Relaxed structures: LuAgTe2

Films of LuAgTe2 were cut with (001), (100) or (101) faces. Each has the bulk's composition, and bare surfaces. Indices refer to the conventional cell of the ordered crystal (P-421m). The in-plane lattice was held at the bulk's, and all atoms relaxed.

LuAgTe2 (P-421m), relaxed in HSE06:
{"group": "P-42_1m", "cell": {"a": 7.087, "c": 4.602}, "sites": [["Ag", "2a", 0, 0, 0], ["Lu", "2c", 0, 0.5, 0.795], ["Te", "4e", 0.2008, 0.7008, 0.2844]]}

LuAgTe2 (P-421m), relaxed in PBEsol:
{"group": "P-42_1m", "cell": {"a": 6.852, "c": 4.622}, "sites": [["Ag", "2a", 0, 0, 0], ["Lu", "2c", 0, 0.5, 0.8177], ["Te", "4e", 0.2018, 0.7018, 0.3005]]}

LuAgTe2 (P-421m), relaxed in r2SCAN:
{"group": "P-42_1m", "cell": {"a": 7.079, "c": 4.582}, "sites": [["Ag", "2a", 0, 0, 0], ["Lu", "2c", 0, 0.5, 0.7952], ["Te", "4e", 0.2011, 0.7011, 0.2844]]}

The (001) surface of LuAgTe2 (P-421m), 9.2 Å film, relaxed in HSE06:
16
Lattice="7.0878 0 0 0 7.0878 0 0 0 20.3989" pbc="T T F"
Te 1.977 1.567 6.468
Te 5.111 5.521 6.468
Lu 0 3.544 7.456
Ag 0 0 7.869
Ag 3.544 3.544 7.869
Lu 3.544 0 8.512
Te 5.572 2.028 9.355
Te 1.516 5.06 9.355
Te 2.028 1.516 11.044
Te 5.06 5.572 11.044
Lu 0 3.544 11.887
Ag 0 0 12.53
Ag 3.544 3.544 12.53
Lu 3.544 0 12.943
Te 5.521 1.977 13.931
Te 1.567 5.111 13.931

The (001) surface of LuAgTe2 (P-421m), 9.2 Å film, relaxed in PBEsol:
16
Lattice="6.8516 0 0 0 6.8516 0 0 0 20.3989" pbc="T T F"
Te 1.922 1.503 6.415
Te 4.929 5.348 6.415
Lu 0 3.426 7.463
Ag 0 0 7.887
Ag 3.426 3.426 7.887
Lu 3.426 0 8.474
Te 5.388 1.963 9.401
Te 1.463 4.889 9.401
Te 1.963 1.463 10.997
Te 4.889 5.388 10.997
Lu 0 3.426 11.925
Ag 0 0 12.512
Ag 3.426 3.426 12.512
Lu 3.426 0 12.935
Te 5.348 1.922 13.984
Te 1.503 4.929 13.984

The (001) surface of LuAgTe2 (P-421m), 9.2 Å film, relaxed in r2SCAN:
16
Lattice="7.0784 0 0 0 7.0784 0 0 0 20.3989" pbc="T T F"
Te 1.973 1.567 6.475
Te 5.106 5.512 6.475
Lu 0 3.539 7.461
Ag 0 0 7.878
Ag 3.539 3.539 7.878
Lu 3.539 0 8.506
Te 5.563 2.024 9.348
Te 1.515 5.054 9.348
Te 2.024 1.515 11.051
Te 5.054 5.563 11.051
Lu 0 3.539 11.893
Ag 0 0 12.521
Ag 3.539 3.539 12.521
Lu 3.539 0 12.938
Te 5.512 1.973 13.924
Te 1.567 5.106 13.924

The (100) surface of LuAgTe2 (P-421m), 10.3 Å film, relaxed in HSE06:
12
Lattice="7.0878 0 0 0 4.6008 0 0 0 22.6174" pbc="T T F"
Te 4.657 3.526 6.067
Lu 3.723 1.205 7.711
Ag 6.508 3.808 8.019
Te 2.012 3.494 9.002
Te 5.61 1.311 9.959
Lu 0 3.639 11.309
Ag 3.544 4.556 11.309
Te 1.478 1.311 12.658
Te 5.076 3.494 13.616
Ag 0.579 3.808 14.598
Lu 3.365 1.205 14.906
Te 2.431 3.526 16.551

The (100) surface of LuAgTe2 (P-421m), 10.3 Å film, relaxed in PBEsol:
12
Lattice="6.8516 0 0 0 4.6217 0 0 0 22.6174" pbc="T T F"
Te 4.561 3.527 6.14
Lu 3.627 1.197 7.739
Ag 6.188 3.813 8.253
Te 1.98 3.495 9.043
Te 5.405 1.366 10.002
Lu 0 3.711 11.309
Ag 3.426 4.531 11.309
Te 1.447 1.366 12.615
Te 4.871 3.495 13.575
Ag 0.664 3.813 14.364
Lu 3.225 1.197 14.878
Te 2.291 3.527 16.477

The (100) surface of LuAgTe2 (P-421m), 10.3 Å film, relaxed in r2SCAN:
12
Lattice="7.0784 0 0 0 4.5826 0 0 0 22.6174" pbc="T T F"
Te 4.67 3.513 6.08
Lu 3.725 1.204 7.721
Ag 6.453 3.791 8.092
Te 1.997 3.485 8.995
Te 5.579 1.32 9.981
Lu 0 3.636 11.309
Ag 3.539 4.481 11.309
Te 1.5 1.32 12.637
Te 5.081 3.485 13.623
Ag 0.625 3.791 14.526
Lu 3.353 1.204 14.896
Te 2.408 3.513 16.538

The (101) surface of LuAgTe2 (P-421m), 7.7 Å film, relaxed in HSE06:
16
Lattice="7.0878 0 0 0 8.449 0 0 0 19.503" pbc="T T F"
Te 1.335 4.74 6.499
Te 2.172 0.375 6.621
Ag 3.291 2.808 7.144
Lu 0.351 2.242 7.937
Lu 3.219 6.421 8.099
Te 5.658 8.24 8.65
Ag 0.17 5.877 8.782
Te 5.067 4.001 8.854
Te 1.523 2.067 10.649
Ag 3.714 0.191 10.721
Te 2.114 6.277 10.853
Lu 6.763 8.096 11.404
Lu 3.895 3.826 11.566
Ag 6.835 3.26 12.359
Te 5.716 5.693 12.882
Te 4.879 1.328 13.004

The (101) surface of LuAgTe2 (P-421m), 7.7 Å film, relaxed in PBEsol:
16
Lattice="6.8516 0 0 0 8.2647 0 0 0 19.503" pbc="T T F"
Te 1.244 4.754 6.458
Te 2.174 0.438 6.629
Ag 3.149 2.898 7.245
Lu 0.294 2.256 7.847
Lu 3.12 6.284 8.159
Te 5.468 8.096 8.601
Ag 0.185 5.776 8.81
Te 4.92 3.931 8.992
Te 1.494 2.005 10.511
Ag 3.611 0.16 10.693
Te 2.042 6.104 10.902
Lu 6.546 7.916 11.344
Lu 3.72 3.68 11.656
Ag 6.575 3.038 12.258
Te 5.6 5.498 12.874
Te 4.67 1.182 13.045

The (101) surface of LuAgTe2 (P-421m), 7.7 Å film, relaxed in r2SCAN:
16
Lattice="7.0784 0 0 0 8.4308 0 0 0 19.503" pbc="T T F"
Te 1.33 4.727 6.511
Te 2.171 0.37 6.629
Ag 3.251 2.795 7.235
Lu 0.347 2.233 7.943
Lu 3.201 6.405 8.119
Te 5.655 8.209 8.622
Ag 0.21 5.874 8.805
Te 5.071 4.006 8.867
Te 1.532 2.049 10.636
Ag 3.749 0.182 10.698
Te 2.116 6.277 10.881
Lu 6.74 8.081 11.384
Lu 3.886 3.822 11.56
Ag 6.79 3.26 12.268
Te 5.71 5.685 12.874
Te 4.869 1.328 12.992
